Ta2WCo (Fm-3m)

This crystal was modelled from Ta2MoCo (Fm-3m; itself made from Ta2MoRu by substitution) by replacing Mo by W.

VASP relaxed the cell in PBE, with PBE PAW potentials (Co, Ta_pv, W_sv), a 450 eV cutoff, Gaussian smearing of 0.1 eV. A copy was also relaxed with the machine-learned potential PET-OMat-S.

Computing times, on virtual CPUs of a shared server
Method | k-points | One run
PBE (VASP) | 10×10×10 | 2.1 min on 2 CPUs
PET-OMat-S | n/a | under 1 s on 1 CPU
One run is the wall time to compute the 4-atom cell from scratch, at fixed geometry with those k-points, plus any analysis of its bands, orbitals and charges, which differs between methods.

The density of states is a broadened average over interpolated bands, and can be 20% or more from the value at the Fermi level itself. Bulk Ta2WCo (Ta2WCo) was computed with parallel spins. At its relaxed geometry under PBE, one antiparallel start ends about 60 meV per magnetic atom higher, and no other order was tried. The k-mesh alone can make changes of about 3% in the density of states, so its trend here is hardly resolved.

The crystal is cubic (Fm-3m). Its primitive cell in extended XYZ format, in Å:
4
Lattice="0 3.1682 3.1682 3.1682 0 3.1682 3.1682 3.1682 0" pbc="T T T"
Co 0 0 0
W 3.168 3.168 3.168
Ta 1.584 1.584 1.584
Ta 4.752 4.752 4.752

Property | Method and value
Formation energy (eV/atom) | PBE gives −0.074, PET-OMat-S gives −0.063
Spin moment per atom (μB) | PBE gives 0.26
Volume per atom (Å³) | PBE gives 15.90, PET-OMat-S gives 15.85
Bulk modulus (GPa) | PET-OMat-S gives 206
Density of states within 0.4 eV of E_F (states/eV per atom) | PBE gives 0.68

It has no band gap in PBE, and the states at the Fermi level are mainly Ta d and Co d.

At 0 K, PET-OMat-S finds no imaginary vibration in a supercell of 32 atoms.